Relaxed structures: SrCaN4

In SrCaN4, every N atom was replaced by P or As. Each began in the structure of SrCaN4, and the atoms and the lattice relaxed within its symmetry.

SrCaN4 (C2), relaxed in vdW-DF3-opt1 (Quantum ESPRESSO):
{"group": "C2", "cell": {"a": 6.38, "b": 4.003, "c": 6.623, "beta": 104.07}, "sites": [["Ca", "2b", 0, 0.6077, 0.5], ["N", "4c", 0.1974, 0.1786, 0.6833], ["N", "4c", 0.201, 0.4456, 0.2116], ["Sr", "2a", 0, 0.003, 0]]}

SrCaN4 (C2), relaxed in HSE06 (our DFT code):
{"group": "C2", "cell": {"a": 6.48, "b": 4.041, "c": 6.673, "beta": 102.77}, "sites": [["Ca", "2b", 0, 0.5873, 0.5], ["N", "4c", 0.1979, 0.4553, 0.2102], ["N", "4c", 0.1982, 0.1704, 0.6846], ["Sr", "2a", 0, 0.0202, 0]]}

SrCaN4 (C2), relaxed in HISS+SOC (our DFT code):
{"group": "C2", "cell": {"a": 6.716, "b": 4.006, "c": 6.605, "beta": 99.14}, "sites": [["Ca", "2b", 0, 0.5718, 0.5], ["N", "4c", 0.1909, 0.4739, 0.2036], ["N", "4c", 0.1953, 0.1553, 0.6819], ["Sr", "2a", 0, 0.0288, 0]]}

SrCaP4 (C2), unstable to distortion according to a learned potential, relaxed in PBEsol (our DFT code):
{"group": "C2", "cell": {"a": 6.528, "b": 5.43, "c": 7.457, "beta": 105.82}, "sites": [["Ca", "2b", 0, 0.6972, 0.5], ["P", "4c", 0.1031, 0.2076, 0.6521], ["P", "4c", 0.1648, 0.4182, 0.2187], ["Sr", "2a", 0, 0.9102, 0]]}

SrCaP4 (C2), unstable to distortion according to a learned potential, relaxed in vdW-DF3-opt1 (Quantum ESPRESSO):
{"group": "C2", "cell": {"a": 6.621, "b": 5.428, "c": 7.481, "beta": 105.98}, "sites": [["Ca", "2b", 0, 0.6972, 0.5], ["P", "4c", 0.1081, 0.2086, 0.6527], ["P", "4c", 0.1682, 0.417, 0.2172], ["Sr", "2a", 0, 0.9107, 0]]}

SrCaP4 (C2), unstable to distortion according to a learned potential, relaxed in HSE06 (our DFT code):
{"group": "C2", "cell": {"a": 6.796, "b": 5.491, "c": 7.615, "beta": 107.36}, "sites": [["Ca", "2b", 0, 0.6893, 0.5], ["P", "4c", 0.1064, 0.2021, 0.6449], ["P", "4c", 0.1798, 0.4255, 0.2188], ["Sr", "2a", 0, 0.9144, 0]]}

SrCaP4 (C2), unstable to distortion according to a learned potential, relaxed in HISS+SOC (our DFT code):
{"group": "C2", "cell": {"a": 6.814, "b": 5.498, "c": 7.676, "beta": 108.1}, "sites": [["Ca", "2b", 0, 0.686, 0.5], ["P", "4c", 0.1068, 0.2011, 0.642], ["P", "4c", 0.1851, 0.4287, 0.2175], ["Sr", "2a", 0, 0.9135, 0]]}

SrCaAs4 (C2/m), unstable to distortion according to a learned potential, relaxed in PBEsol (our DFT code):
{"group": "C2/m", "cell": {"a": 8.736, "b": 3.74, "c": 8.975, "beta": 102.6}, "sites": [["As", "4i", 0.1519, 0.5, 0.7717], ["As", "4i", 0.1614, 0.5, 0.291], ["Ca", "2c", 0, 0, 0.5], ["Sr", "2a", 0, 0, 0]]}

SrCaAs4 (C2/m), unstable to distortion according to a learned potential, relaxed in vdW-DF3-opt1 (Quantum ESPRESSO):
{"group": "C2/m", "cell": {"a": 8.785, "b": 3.793, "c": 8.942, "beta": 102.76}, "sites": [["As", "4i", 0.151, 0.5, 0.7723], ["As", "4i", 0.1616, 0.5, 0.292], ["Ca", "2c", 0, 0, 0.5], ["Sr", "2a", 0, 0, 0]]}

SrCaAs4 (C2/m), unstable to distortion according to a learned potential, relaxed in HSE06 (our DFT code):
{"group": "C2/m", "cell": {"a": 8.896, "b": 3.751, "c": 9.131, "beta": 102.74}, "sites": [["As", "4i", 0.154, 0.5, 0.7695], ["As", "4i", 0.1665, 0.5, 0.2868], ["Ca", "2c", 0, 0, 0.5], ["Sr", "2a", 0, 0, 0]]}

SrCaAs4 (C2/m), unstable to distortion according to a learned potential, relaxed in HISS+SOC (our DFT code):
{"group": "C2/m", "cell": {"a": 9.012, "b": 3.716, "c": 9.099, "beta": 102.77}, "sites": [["As", "4i", 0.157, 0.5, 0.7693], ["As", "4i", 0.1705, 0.5, 0.2854], ["Ca", "2c", 0, 0, 0.5], ["Sr", "2a", 0, 0, 0]]}
